Relaxed structures from a DFT study of Ta on Zr's site in HfZrO4 (Cmmm)

They can include metastable forms and reference structures, such as a clean host or a free molecule. Learned potentials proposed many of the starting structures, and made any amorphous part.

A periodic cell (Hf12O48TaZr11, charge +1), relaxed in r2SCAN:
72
Lattice="6.855 -6.8707 0 -6.855 -6.8707 0 0 0 -9.7154" pbc="T T T"
Hf 0.015 -6.869 -9.708
Hf 6.838 -6.868 -9.712
O -4.74 -6.87 -9.616
O -2.113 -6.872 -9.618
O -0.012 -12.419 -8.1
Zr 0 -10.306 -8.1
O 3.428 -9.006 -8.099
O -3.426 -8.897 -8.101
O 0.015 -8.193 -8.099
Ta -3.431 -6.88 -8.1
Zr 3.425 -6.876 -8.1
O 0.013 -5.549 -8.099
O -3.424 -4.843 -8.102
O 3.43 -4.74 -8.099
Zr 0.002 -3.431 -8.099
O -0.011 -1.321 -8.099
O -4.736 -6.87 -6.588
O -2.116 -6.871 -6.584
O -1.349 -10.298 -6.482
O 1.352 -10.317 -6.482
Hf 0.019 -6.87 -6.487
O 2.083 -6.87 -6.479
O 4.774 -6.872 -6.482
Hf 6.837 -6.869 -6.488
Hf -3.426 -3.443 -6.473
O -1.349 -3.444 -6.481
O 1.353 -3.429 -6.482
Hf 3.429 -3.443 -6.47
O 0.025 -12.424 -4.869
Zr 0.002 -10.306 -4.862
O -3.427 -8.969 -4.869
O 3.429 -8.994 -4.868
O -0.023 -8.188 -4.869
Zr -3.421 -6.875 -4.857
Zr 3.432 -6.877 -4.857
O -0.024 -5.554 -4.868
O -3.425 -4.777 -4.867
O 3.43 -4.752 -4.867
Zr 0.003 -3.435 -4.862
O 0.027 -1.317 -4.869
Hf -3.425 -10.302 -3.241
O -1.346 -10.314 -3.242
O 1.35 -10.298 -3.242
Hf -6.85 -6.872 -3.242
O -4.753 -6.872 -3.242
O -2.098 -6.873 -3.241
Hf 0.003 -6.872 -3.24
O 2.081 -6.873 -3.243
O 4.779 -6.874 -3.242
Hf -3.426 -3.441 -3.241
O -1.346 -3.427 -3.242
O 1.35 -3.445 -3.242
O 0.025 -12.425 -1.617
Zr 0.002 -10.305 -1.621
O -3.427 -8.97 -1.617
O 3.429 -8.993 -1.618
O -0.022 -8.188 -1.617
Zr -3.425 -6.874 -1.621
Zr 3.429 -6.877 -1.625
O -0.023 -5.554 -1.618
O -3.426 -4.777 -1.618
O 3.43 -4.752 -1.618
Zr 0.003 -3.435 -1.622
O 0.026 -1.317 -1.616
O -1.349 -10.298 -0.002
O 1.352 -10.317 -0.002
O 2.085 -6.871 -0.004
O 4.772 -6.873 -0.002
Hf -3.426 -3.443 -0.009
O -1.348 -3.443 -0.003
O 1.352 -3.428 -0.002
Hf 3.429 -3.441 -0.013

A periodic cell (Hf12O48TaZr11, charge -1), relaxed in r2SCAN:
72
Lattice="6.855 -6.8707 0 -6.855 -6.8707 0 0 0 -9.7154" pbc="T T T"
O -1.346 -10.307 -9.713
O 1.345 -10.324 -9.7
Hf -6.818 -6.865 -9.689
Hf -0.039 -6.866 -9.687
O 2.08 -6.898 -9.711
O 4.773 -6.901 -9.709
Hf -3.427 -3.511 -9.69
O -1.345 -3.454 -9.701
O 1.346 -3.435 -9.713
O -4.766 -6.913 -9.625
O -2.092 -6.911 -9.631
O -3.426 -8.949 -8.203
O -0.099 -12.399 -8.105
Zr 0 -10.305 -8.088
O 3.425 -9.025 -8.09
O 0.011 -8.194 -8.075
Zr 3.427 -6.875 -8.098
O 0.095 -5.529 -8.104
O -3.426 -4.835 -8.085
O 3.424 -4.747 -8.064
Zr 0.002 -3.432 -8.088
O -0.016 -1.323 -8.075
Ta -3.429 -6.965 -7.935
O -4.892 -6.635 -6.58
O -1.967 -6.633 -6.57
O 1.338 -10.323 -6.468
Hf -3.427 -10.195 -6.468
O -1.357 -10.242 -6.471
Hf 0.04 -6.852 -6.464
O 2.103 -6.888 -6.471
O 4.749 -6.886 -6.471
Hf 6.811 -6.851 -6.466
Hf -3.428 -3.48 -6.468
O -1.339 -3.453 -6.469
O 1.357 -3.368 -6.469
Zr -3.43 -6.956 -5.021
O 3.429 -9.013 -4.852
O -0.012 -8.192 -4.851
O -3.431 -4.782 -4.858
O 3.425 -4.761 -4.892
O 0.008 -1.321 -4.852
O -0.047 -12.408 -4.839
Zr -0.004 -10.3 -4.848
O -3.418 -9.014 -4.759
Zr 3.425 -6.878 -4.841
O 0.048 -5.537 -4.838
Zr 0 -3.43 -4.848
O -1.342 -10.332 -3.222
O 1.343 -10.311 -3.235
Hf -6.814 -6.867 -3.223
O -4.78 -6.903 -3.215
O -2.078 -6.899 -3.214
Hf -0.044 -6.865 -3.222
O 2.078 -6.892 -3.228
O 4.775 -6.888 -3.229
Hf -3.429 -3.501 -3.245
O 1.342 -3.459 -3.223
Hf 3.426 -3.507 -3.226
O -1.345 -3.444 -3.234
O 0.018 -12.419 -1.6
Zr 0.002 -10.302 -1.609
O -3.429 -9.032 -1.619
O 3.428 -9.041 -1.605
O 0.005 -8.198 -1.603
Zr -3.43 -6.926 -1.607
Zr 3.427 -6.949 -1.611
O -0.017 -5.548 -1.599
O -3.43 -4.801 -1.608
O 3.429 -4.813 -1.606
Zr -0.002 -3.431 -1.607
O -0.008 -1.327 -1.604
Hf 3.429 -3.5 -0.01

A periodic cell (Hf12O48TaZr11, charge -1, atomic moments summing to 1.6 μB), relaxed in r2SCAN:
72
Lattice="6.855 -6.8707 0 -6.855 -6.8707 0 0 0 -9.7154" pbc="T T T"
O -2.049 -6.872 -9.705
Hf -0.004 -6.872 -9.712
O -0.028 -12.416 -8.102
Zr 0.002 -10.308 -8.1
O -3.426 -8.953 -8.1
O 3.429 -9 -8.1
O 0.031 -8.2 -8.098
Ta -3.426 -6.872 -8.098
Zr 3.429 -6.872 -8.1
O 0.032 -5.544 -8.097
O -3.426 -4.791 -8.1
O 3.429 -4.744 -8.1
Zr 0.002 -3.437 -8.101
O -0.029 -1.329 -8.102
Hf -3.427 -10.293 -6.484
O -1.34 -10.3 -6.479
O 1.342 -10.317 -6.476
Hf -6.849 -6.872 -6.488
O -4.804 -6.872 -6.493
O -2.036 -6.871 -6.466
Hf -0.005 -6.872 -6.476
O 2.091 -6.872 -6.479
O 4.771 -6.872 -6.481
Hf -3.428 -3.451 -6.484
O -1.339 -3.444 -6.479
O 1.341 -3.427 -6.476
O -0.005 -12.417 -4.863
Zr -0.003 -10.306 -4.86
O -3.427 -8.992 -4.861
O 3.433 -8.992 -4.867
O 0.009 -8.2 -4.855
Zr -3.423 -6.872 -4.903
Zr 3.429 -6.872 -4.859
O 0.009 -5.544 -4.855
O -3.428 -4.752 -4.861
O 3.433 -4.752 -4.867
Zr -0.004 -3.438 -4.859
O -0.005 -1.328 -4.863
O -1.344 -10.305 -3.239
O 1.347 -10.309 -3.244
Hf -6.83 -6.872 -3.243
O -4.778 -6.873 -3.236
O -2.074 -6.872 -3.247
Hf -0.023 -6.872 -3.24
O 2.08 -6.872 -3.244
O 4.778 -6.872 -3.24
Hf -3.426 -3.437 -3.242
O -1.344 -3.439 -3.239
O 1.348 -3.434 -3.244
Hf 3.43 -3.436 -3.241
O -0.005 -12.414 -1.629
Zr 0.007 -10.308 -1.623
O -3.423 -8.991 -1.622
O 3.425 -8.992 -1.617
O 0.007 -8.198 -1.621
Zr -3.428 -6.872 -1.581
Zr 3.428 -6.872 -1.624
O 0.008 -5.546 -1.621
O -3.423 -4.753 -1.623
O 3.425 -4.752 -1.617
Zr 0.007 -3.436 -1.624
O -0.006 -1.33 -1.629
Hf -3.424 -10.293 0
O -1.339 -10.298 -0.008
O 1.344 -10.315 -0.005
Hf -6.847 -6.872 -0.009
O -4.814 -6.872 -0.017
O 2.086 -6.872 -0.004
O 4.767 -6.872 -0.006
Hf -3.424 -3.451 0
O -1.339 -3.447 -0.008
O 1.344 -3.428 -0.005

A periodic cell (Hf12O48TaZr11, charge -3), relaxed in r2SCAN:
72
Lattice="6.855 -6.8707 0 -6.855 -6.8707 0 0 0 -9.7154" pbc="T T T"
O 1.345 -10.339 -9.697
Hf -6.804 -6.865 -9.67
O -2.068 -6.87 -9.66
Hf -0.052 -6.864 -9.671
Hf -3.425 -3.54 -9.679
O -1.345 -3.461 -9.697
O -4.787 -6.859 -9.639
O -3.446 -8.948 -8.339
O -0.149 -12.391 -8.095
Zr -0.005 -10.307 -8.084
O 3.416 -9.023 -8.096
O 0.058 -8.199 -8.082
Zr 3.426 -6.844 -8.103
O 0.139 -5.525 -8.097
O -3.411 -4.821 -8.072
Zr 0.014 -3.422 -8.086
O -0.063 -1.332 -8.086
O 3.426 -4.748 -8.047
Ta -3.42 -7.005 -7.861
O -4.997 -6.712 -6.693
O -1.862 -6.696 -6.622
O 1.335 -10.345 -6.462
O -1.358 -10.189 -6.473
Hf -3.426 -9.981 -6.494
O 2.128 -6.904 -6.465
O 4.731 -6.92 -6.479
Hf -3.423 -3.479 -6.474
O -1.332 -3.466 -6.465
O 1.357 -3.324 -6.468
Hf 6.794 -6.852 -6.432
Hf 0.066 -6.849 -6.44
Zr -3.443 -6.964 -5.126
O -3.429 -4.777 -4.869
O 3.44 -4.751 -4.898
O -0.084 -12.397 -4.822
Zr -0.016 -10.297 -4.846
O 3.431 -9.012 -4.846
O 0.015 -8.196 -4.832
Zr 3.432 -6.84 -4.841
O 0.078 -5.53 -4.821
Zr 0.011 -3.429 -4.846
O -0.018 -1.328 -4.826
O -3.437 -8.984 -4.662
O -1.338 -10.325 -3.21
O 1.344 -10.326 -3.232
Hf -6.799 -6.866 -3.208
O -4.798 -6.859 -3.185
O -2.064 -6.872 -3.179
Hf -0.063 -6.867 -3.212
O 2.081 -6.894 -3.23
O 4.776 -6.898 -3.223
Hf -3.429 -3.519 -3.248
O -1.346 -3.459 -3.232
O 1.337 -3.464 -3.211
Hf 3.425 -3.532 -3.245
O -0.012 -12.416 -1.593
Zr 0.006 -10.305 -1.605
O -3.431 -9.052 -1.617
O 3.429 -9.053 -1.607
O 0.022 -8.203 -1.595
Zr -3.436 -6.969 -1.603
Zr 3.424 -6.968 -1.613
O 0.006 -5.548 -1.595
O -3.43 -4.797 -1.607
O 3.427 -4.842 -1.622
Zr -0.007 -3.44 -1.605
O -0.011 -1.331 -1.593
O -1.34 -10.32 -0.003
O 2.084 -6.899 -0.005
O 4.767 -6.897 0
Hf 3.429 -3.55 -0.002
O 1.339 -3.458 -0.006

A periodic cell (Hf12O48TaZr11, charge -2, atomic moments summing to 0.8 μB), relaxed in r2SCAN:
72
Lattice="6.855 -6.8707 0 -6.855 -6.8707 0 0 0 -9.7154" pbc="T T T"
O 1.342 -10.337 -9.704
Hf -6.808 -6.864 -9.687
Hf -0.05 -6.864 -9.691
Hf -3.429 -3.539 -9.685
O -1.347 -3.46 -9.702
O -4.776 -6.879 -9.644
O -2.083 -6.883 -9.645
O -3.45 -8.954 -8.329
O -0.125 -12.395 -8.107
Zr -0.006 -10.302 -8.093
O 3.42 -9.026 -8.103
O 0.028 -8.195 -8.089
Zr 3.427 -6.848 -8.106
O 0.114 -5.525 -8.107
O -3.421 -4.83 -8.07
O 3.424 -4.748 -8.052
Zr 0.007 -3.427 -8.094
O -0.034 -1.326 -8.091
Ta -3.427 -7.006 -7.89
O -4.954 -6.675 -6.606
O -1.906 -6.664 -6.569
O 1.33 -10.329 -6.471
O -1.358 -10.2 -6.478
Hf -3.429 -10.012 -6.496
O 2.114 -6.906 -6.476
O 4.739 -6.909 -6.479
Hf 0.056 -6.846 -6.466
Hf 6.794 -6.848 -6.461
Hf -3.429 -3.47 -6.473
O -1.334 -3.455 -6.471
O 1.354 -3.33 -6.475
Zr -3.432 -6.971 -5.073
Zr -0.014 -10.295 -4.853
O -3.437 -4.779 -4.872
O 3.428 -4.75 -4.912
Zr 0.007 -3.427 -4.854
O -0.071 -12.403 -4.839
O 3.428 -9.009 -4.849
O -0.003 -8.19 -4.849
Zr 3.423 -6.844 -4.849
O 0.073 -5.531 -4.837
O 0 -1.318 -4.846
O -3.426 -8.997 -4.674
Hf -3.431 -3.513 -3.255
O -1.339 -10.339 -3.222
O 1.339 -10.317 -3.242
Hf -6.81 -6.865 -3.219
O -4.791 -6.88 -3.212
O -2.073 -6.882 -3.216
Hf -0.054 -6.865 -3.225
O 2.076 -6.896 -3.234
O 4.774 -6.895 -3.233
O 1.334 -3.466 -3.221
Hf 3.422 -3.542 -3.244
O -1.345 -3.45 -3.245
O 0.005 -12.417 -1.602
Zr 0.002 -10.305 -1.614
O -3.429 -9.051 -1.626
O 3.426 -9.056 -1.608
O 0.007 -8.202 -1.606
Zr -3.432 -6.963 -1.607
Zr 3.425 -6.971 -1.618
O -0.014 -5.548 -1.606
O -3.428 -4.806 -1.615
O 3.426 -4.845 -1.622
Zr -0.011 -3.436 -1.612
O -0.012 -1.33 -1.605
O -1.342 -10.32 -0.008
O 2.079 -6.898 -0.005
O 4.772 -6.9 -0.004
O 1.335 -3.458 -0.013
Hf 3.426 -3.549 -0.01

A periodic cell (Hf12O48TaZr11, atomic moments summing to 0.8 μB), relaxed in r2SCAN:
72
Lattice="6.855 -6.8707 0 -6.855 -6.8707 0 0 0 -9.7154" pbc="T T T"
O -1.358 -10.298 -9.714
O 1.338 -10.328 -9.714
O -4.796 -6.877 -9.702
O -2.075 -6.877 -9.701
O 2.08 -6.877 -9.713
O 4.757 -6.878 -9.714
O -1.358 -3.457 -9.714
O 1.339 -3.428 -9.713
O -0.032 -12.424 -8.096
Zr -0.01 -10.313 -8.096
O 3.418 -9.017 -8.095
O -3.437 -8.909 -8.097
O 0.013 -8.203 -8.096
Ta -3.435 -6.878 -8.098
Zr 3.418 -6.877 -8.094
O 0.014 -5.553 -8.096
O -3.436 -4.845 -8.097
O 3.418 -4.737 -8.095
Zr -0.01 -3.443 -8.096
O -0.031 -1.332 -8.097
O -1.359 -10.297 -6.479
O 1.339 -10.329 -6.478
O -4.794 -6.877 -6.49
O -2.08 -6.876 -6.487
Hf -0.014 -6.878 -6.48
O 2.078 -6.876 -6.478
O 4.759 -6.877 -6.479
Hf -3.438 -3.451 -6.467
O -1.359 -3.457 -6.479
O 1.339 -3.425 -6.478
Hf 3.417 -3.433 -6.467
Hf -0.004 -0.007 -6.482
O -0.012 -12.424 -4.859
Zr -0.01 -10.313 -4.857
O -3.437 -8.988 -4.857
O 3.417 -9 -4.866
O -0.008 -8.203 -4.858
Zr -3.438 -6.877 -4.876
Zr 3.419 -6.878 -4.858
O -0.009 -5.553 -4.859
O -3.437 -4.767 -4.857
O 3.417 -4.755 -4.867
Zr -0.011 -3.442 -4.858
O -0.013 -1.331 -4.858
O -1.358 -10.313 -3.238
O 1.338 -10.313 -3.239
O -4.782 -6.877 -3.237
O -2.093 -6.877 -3.239
Hf -0.026 -6.877 -3.24
O 2.073 -6.876 -3.24
O 4.763 -6.877 -3.239
Hf -3.438 -3.448 -3.238
O -1.358 -3.441 -3.238
O 1.337 -3.442 -3.24
Hf 3.417 -3.436 -3.239
Hf 0.007 -0.006 -3.238
O -0.011 -12.424 -1.619
Zr -0.01 -10.313 -1.621
O -3.437 -8.987 -1.618
O 3.418 -8.999 -1.611
O -0.007 -8.203 -1.619
Zr -3.435 -6.878 -1.589
Zr 3.417 -6.878 -1.622
O -0.007 -5.553 -1.619
O -3.438 -4.768 -1.618
O 3.418 -4.755 -1.611
Zr -0.01 -3.442 -1.621
O -0.01 -1.331 -1.619
Hf -0.008 -6.878 0
Hf 6.846 -6.878 0.001
Hf -3.437 -3.449 -0.008
Hf 3.418 -3.436 -0.009

A periodic cell (Hf24O96TaZr23, charge +1), relaxed in r2SCAN:
144
Lattice="-13.71 0 0 -6.855 -6.8707 9.7154 -6.855 6.8707 9.7154" pbc="T T T"
Hf -6.839 0 0.01
Hf -0.018 0 0.009
O -11.593 0 0.111
O -8.973 -0.001 0.109
Ta -10.285 -0.005 1.621
Zr -3.429 -0.001 1.619
O -11.592 0 3.128
O -8.973 -0.001 3.13
O -15.789 -0.001 3.24
Hf -13.729 0 3.23
Hf -6.838 -0.001 3.23
O -4.777 0 3.241
O -10.283 -2.099 4.848
O -13.687 -1.319 4.845
O -6.879 -1.319 4.845
O -13.688 1.318 4.845
O -6.879 1.318 4.845
O -10.283 2.097 4.849
O -17.138 -2.113 4.861
Zr -17.138 0 4.866
Zr -10.281 -0.002 4.861
O -17.138 2.113 4.861
O -11.62 -0.001 6.449
O -8.945 -0.001 6.449
Hf -17.138 -3.437 6.474
O -15.057 -3.433 6.474
O -12.363 -3.438 6.479
Hf -10.283 -3.434 6.482
O -8.202 -3.438 6.479
O -5.509 -3.433 6.475
O -15.79 -0.001 6.479
Hf -13.709 0 6.472
Hf -6.856 0 6.472
O -4.775 -0.001 6.479
Hf -17.138 3.437 6.473
O -15.057 3.433 6.475
O -12.364 3.437 6.479
Hf -10.283 3.433 6.481
O -8.202 3.438 6.48
O -5.509 3.432 6.475
O -13.733 -5.553 8.109
O -6.833 -5.553 8.11
O -17.138 -4.774 8.105
O -10.283 -4.758 8.093
Zr -13.714 -3.434 8.097
Zr -6.852 -3.433 8.097
O -17.138 -2.123 8.107
O -10.283 -2.111 8.094
O -13.707 -1.321 8.092
O -6.858 -1.321 8.092
Zr -17.137 -0.002 8.102
Zr -10.284 0 8.094
O -13.707 1.321 8.091
O -6.858 1.321 8.091
O -17.137 2.121 8.107
O -10.283 2.11 8.094
Zr -13.714 3.433 8.097
Zr -6.852 3.433 8.097
O -17.138 4.771 8.106
O -10.283 4.757 8.093
O -13.733 5.552 8.109
O -6.832 5.552 8.11
O -19.214 -3.445 9.721
Hf -17.138 -3.441 9.708
O -15.062 -3.444 9.72
O -12.365 -3.435 9.713
Hf -10.283 -3.436 9.718
O -8.201 -3.435 9.713
O -18.482 0 9.719
O -15.793 0 9.719
Hf -13.708 0 9.714
O -11.626 0 9.71
O -8.94 0 9.709
Hf -6.858 0 9.715
O -19.213 3.443 9.721
Hf -17.138 3.434 9.705
O -15.063 3.443 9.721
O -12.365 3.434 9.713
Hf -10.283 3.434 9.717
O -8.201 3.435 9.713
O -11.632 6.87 9.714
O -8.934 6.87 9.714
O -20.581 -5.549 11.335
O -13.696 -5.549 11.335
O -17.137 -4.846 11.335
O -10.283 -4.761 11.335
Zr -20.569 -3.432 11.335
Zr -13.707 -3.432 11.335
O -17.138 -2.139 11.335
O -10.283 -2.113 11.335
O -20.567 -1.322 11.335
O -13.708 -1.322 11.335
Zr -17.138 -0.002 11.335
Zr -10.283 0 11.335
O -20.568 1.322 11.335
O -13.708 1.322 11.335
O -17.138 2.138 11.335
O -10.283 2.112 11.335
Zr -20.569 3.432 11.335
Zr -13.707 3.432 11.335
O -17.138 4.846 11.335
O -10.283 4.76 11.335
O -20.579 5.548 11.335
O -13.696 5.548 11.335
O -19.214 -3.445 12.949
O -15.062 -3.444 12.949
O -19.213 3.443 12.949
O -15.063 3.443 12.949
O -21.911 -3.435 12.957
Hf -17.138 -3.441 12.963
O -12.365 -3.436 12.957
Hf -10.283 -3.435 12.953
O -22.65 0 12.961
Hf -20.567 0 12.955
O -18.482 0 12.951
O -15.793 0 12.951
Hf -13.708 0 12.955
O -11.626 0 12.96
O -21.911 3.435 12.957
Hf -17.138 3.433 12.965
O -12.365 3.435 12.957
Hf -10.283 3.434 12.953
Zr -20.562 -3.434 14.572
Zr -13.714 -3.434 14.572
O -17.138 -2.123 14.563
O -10.283 -2.111 14.576
O -20.568 -1.321 14.578
O -13.707 -1.321 14.578
Zr -23.993 0 14.577
Zr -17.137 -0.003 14.568
O -20.569 1.321 14.578
O -13.707 1.321 14.579
O -23.993 2.11 14.576
O -17.138 2.121 14.563
Zr -20.562 3.434 14.572
Zr -13.714 3.433 14.573
O -22.656 -0.001 16.221
Hf -20.566 0 16.198
O -18.485 -0.001 16.191
O -15.791 -0.001 16.191
Hf -13.709 0 16.198
O -11.62 -0.001 16.221
Zr -23.992 -0.001 17.813
Zr -17.138 -0.001 17.804

A periodic cell (Hf24O96TaZr23, charge -1, atomic moments summing to 1.6 μB), relaxed in r2SCAN:
144
Lattice="-13.71 0 0 -6.855 -6.8707 9.7154 -6.855 6.8707 9.7154" pbc="T T T"
O -11.672 -0.002 0.007
O -8.918 0 0.041
Hf -6.859 0 0.008
Ta -10.282 0 1.619
Zr -3.427 0 1.619
O -15.794 0 3.241
Hf -13.706 0 3.23
O -11.646 0 3.197
O -8.893 0.002 3.231
Hf -6.856 0 3.24
O -4.761 0 3.243
Zr -10.267 -0.001 4.785
O -10.286 2.119 4.849
Zr -13.712 -3.434 4.858
Zr -6.853 -3.433 4.858
O -17.134 -2.116 4.86
O -10.284 -2.12 4.85
O -13.711 -1.325 4.857
O -6.841 -1.327 4.865
Zr -3.425 0 4.855
O -13.711 1.325 4.857
O -6.839 1.327 4.865
O -17.135 2.116 4.861
Zr -13.711 3.434 4.857
Zr -6.852 3.433 4.858
Hf -17.137 -3.436 6.486
O -15.055 -3.435 6.48
O -12.365 -3.436 6.474
Hf -10.282 -3.435 6.468
O -8.201 -3.434 6.474
O -5.508 -3.437 6.48
O -15.783 0 6.479
Hf -13.695 0 6.473
O -11.627 0 6.467
O -8.929 0.001 6.471
Hf -6.859 0 6.478
O -4.772 0 6.48
Hf -17.137 3.437 6.486
O -15.055 3.435 6.479
O -12.365 3.436 6.475
Hf -10.283 3.433 6.468
O -8.201 3.433 6.472
O -5.508 3.438 6.481
O -13.708 -5.546 8.097
O -6.868 -5.545 8.089
O -17.136 -4.751 8.104
O -10.285 -4.755 8.094
Zr -13.707 -3.437 8.096
Zr -6.856 -3.438 8.096
O -17.14 -2.114 8.104
O -10.282 -2.114 8.09
O -13.707 -1.324 8.096
O -6.855 -1.324 8.099
Zr -17.134 0 8.092
Zr -10.281 0 8.068
O -13.708 1.324 8.097
O -6.854 1.325 8.1
O -17.139 2.115 8.104
O -10.282 2.114 8.09
Zr -13.709 3.437 8.097
Zr -6.858 3.437 8.096
O -17.134 4.751 8.105
O -10.284 4.754 8.093
O -13.709 5.545 8.098
O -6.87 5.544 8.089
O -19.225 -3.434 9.716
Hf -17.137 -3.447 9.723
O -15.05 -3.438 9.715
O -12.362 -3.431 9.714
Hf -10.282 -3.432 9.711
O -8.203 -3.431 9.713
O -18.484 0 9.715
O -15.788 0 9.717
Hf -13.703 0 9.714
O -11.627 0 9.712
O -8.937 0 9.712
Hf -6.859 -0.001 9.715
O -19.224 3.438 9.714
Hf -17.136 3.449 9.723
O -15.05 3.437 9.717
O -12.362 3.431 9.713
Hf -10.282 3.432 9.711
O -8.203 3.431 9.714
Hf -6.854 6.87 9.714
O -20.59 -5.544 11.334
O -13.684 -5.543 11.335
O -17.14 -4.785 11.333
O -10.282 -4.752 11.335
Zr -20.567 -3.439 11.333
Zr -13.709 -3.439 11.335
O -17.137 -2.119 11.335
O -10.282 -2.112 11.335
O -20.568 -1.323 11.335
O -13.708 -1.323 11.334
Zr -17.137 0 11.335
Zr -10.282 0 11.335
O -20.567 1.323 11.335
O -13.707 1.323 11.334
O -17.137 2.119 11.334
O -10.282 2.112 11.334
Zr -20.565 3.439 11.334
Zr -13.707 3.439 11.336
O -17.134 4.785 11.337
O -10.282 4.752 11.334
O -20.59 5.543 11.335
O -13.685 5.544 11.335
Hf -17.138 -3.448 12.946
Hf -17.137 3.447 12.946
O -21.912 -3.431 12.956
O -19.224 -3.437 12.952
O -15.05 -3.438 12.955
O -12.361 -3.431 12.955
Hf -10.282 -3.432 12.958
O -22.648 0 12.957
Hf -20.571 0 12.955
O -18.486 0 12.952
O -15.79 0 12.954
Hf -13.705 0 12.954
O -11.627 0 12.957
O -21.912 3.43 12.955
O -19.224 3.437 12.954
O -15.049 3.433 12.953
O -12.361 3.431 12.956
Hf -10.282 3.432 12.958
O -23.992 -2.114 14.58
O -17.135 -2.115 14.566
O -20.567 -1.324 14.573
O -13.71 -1.325 14.57
Zr -23.993 0 14.601
Zr -17.141 0 14.578
O -20.567 1.324 14.573
O -13.709 1.324 14.571
O -23.992 2.114 14.579
O -17.135 2.114 14.566
O -22.648 0 16.203
Hf -20.58 0 16.196
O -18.491 0 16.19
O -15.792 0 16.19
Hf -13.705 0 16.191
O -11.635 -0.001 16.198
Zr -17.139 0 17.815
Zr -24.008 0.001 17.884
O -18.481 0 19.428
O -15.803 0 19.426

A periodic cell (Hf24O96TaZr23, charge -3), relaxed in r2SCAN:
144
Lattice="-13.71 0 0 -6.855 -6.8707 9.7154 -6.855 6.8707 9.7154" pbc="T T T"
Hf -13.692 0.009 0.028
Hf -6.872 0.007 0.026
O -11.671 0.027 0.064
O -8.891 0.024 0.053
Zr -3.424 -0.007 1.6
Ta -10.279 -0.117 1.85
O -11.858 0.141 3.063
O -8.709 0.142 3.094
O -15.842 -0.009 3.243
O -4.721 -0.006 3.239
Hf -13.786 0.024 3.262
Hf -6.777 0.025 3.257
Zr -10.29 -0.075 4.569
O -10.285 2.118 4.846
Zr -13.699 -3.426 4.857
Zr -6.867 -3.426 4.858
O -17.138 -2.135 4.866
O -13.747 -1.329 4.867
O -6.814 -1.328 4.865
Zr -17.139 -0.011 4.874
O -13.805 1.346 4.884
O -6.756 1.345 4.884
O -17.137 2.111 4.86
Zr -6.852 3.439 4.862
O -10.284 -2.106 5.04
Hf -10.283 3.403 6.437
Hf -17.137 -3.46 6.502
O -12.374 -3.469 6.485
Hf -10.283 -3.528 6.451
O -8.19 -3.468 6.486
O -15.056 -3.438 6.477
O -5.508 -3.439 6.476
O -15.797 -0.033 6.494
Hf -13.685 0.005 6.48
O -11.679 0.023 6.481
O -8.889 0.021 6.477
Hf -6.882 0.005 6.478
O -4.768 -0.033 6.496
Hf -17.137 3.442 6.485
O -12.368 3.427 6.474
O -8.196 3.427 6.473
O -15.057 3.462 6.485
O -5.508 3.46 6.484
Zr -10.282 -0.031 7.957
O -17.136 2.078 8.043
O -13.701 -5.541 8.103
O -6.861 -5.542 8.103
O -17.138 -4.783 8.106
O -10.283 -4.786 8.14
Zr -13.713 -3.434 8.101
Zr -6.849 -3.433 8.101
O -17.138 -2.147 8.119
O -10.284 -2.132 8.085
O -13.727 -1.325 8.107
O -6.838 -1.326 8.107
Zr -17.137 -0.047 8.094
O -13.726 1.331 8.103
O -6.843 1.33 8.101
O -10.282 2.104 8.088
Zr -13.71 3.441 8.095
Zr -6.855 3.44 8.095
O -17.14 4.733 8.1
O -10.283 4.738 8.083
O -13.699 5.547 8.1
O -6.859 5.547 8.1
O -19.223 -3.459 9.729
O -15.051 -3.456 9.727
O -12.361 -3.402 9.706
Hf -10.282 -3.421 9.697
O -8.203 -3.401 9.704
O -18.488 0.016 9.728
O -15.787 0.013 9.729
Hf -13.691 0.007 9.717
O -11.629 -0.001 9.704
O -8.937 -0.002 9.703
Hf -6.873 0.008 9.717
Hf -17.137 3.318 9.726
O -19.229 3.399 9.713
O -15.046 3.402 9.714
O -12.361 3.429 9.712
Hf -10.282 3.417 9.693
O -8.204 3.429 9.711
O -11.619 6.84 9.696
O -8.945 6.839 9.693
Hf -17.137 -3.504 9.762
O -17.14 4.805 11.085
O -20.717 -5.522 11.314
O -13.565 -5.522 11.313
O -17.131 -4.808 11.342
O -10.28 -4.756 11.33
Zr -20.577 -3.444 11.334
Zr -13.699 -3.442 11.334
O -17.139 -2.126 11.331
O -10.283 -2.115 11.34
O -20.576 -1.319 11.335
O -13.697 -1.319 11.336
Zr -17.137 0.031 11.342
Zr -10.283 -0.004 11.303
O -20.571 1.329 11.346
O -13.704 1.329 11.346
O -10.282 2.107 11.333
Zr -20.566 3.456 11.335
Zr -13.706 3.453 11.336
O -10.282 4.739 11.334
O -20.644 5.54 11.33
O -13.634 5.541 11.332
O -17.137 2.128 11.383
O -19.214 3.537 12.945
O -15.06 3.538 12.945
Hf -17.137 3.76 12.927
Hf -17.137 -3.488 12.95
O -21.917 -3.411 12.961
O -19.233 -3.448 12.951
O -15.042 -3.445 12.952
O -12.358 -3.414 12.96
Hf -10.282 -3.447 12.953
O -22.652 -0.001 12.961
Hf -20.578 0 12.956
O -18.494 -0.014 12.954
O -15.78 -0.016 12.953
Hf -13.695 0 12.958
O -11.622 0 12.963
O -21.911 3.41 12.96
O -12.363 3.408 12.961
Hf -10.282 3.431 12.957
O -17.135 2.129 14.524
Zr -20.567 -3.431 14.576
O -17.137 -2.111 14.564
O -10.282 -2.115 14.569
O -20.577 -1.317 14.582
O -13.697 -1.318 14.582
Zr -23.99 -0.006 14.62
Zr -17.137 0.044 14.564
O -20.569 1.329 14.572
O -13.708 1.329 14.572
O -23.99 2.103 14.581
O -22.649 -0.007 16.23
Hf -20.582 0.007 16.208
O -18.49 0.014 16.18
O -15.783 0.013 16.181
Hf -13.693 0.007 16.209
O -11.625 -0.004 16.225
Zr -17.138 -0.029 17.813
Zr -23.996 -0.051 17.971
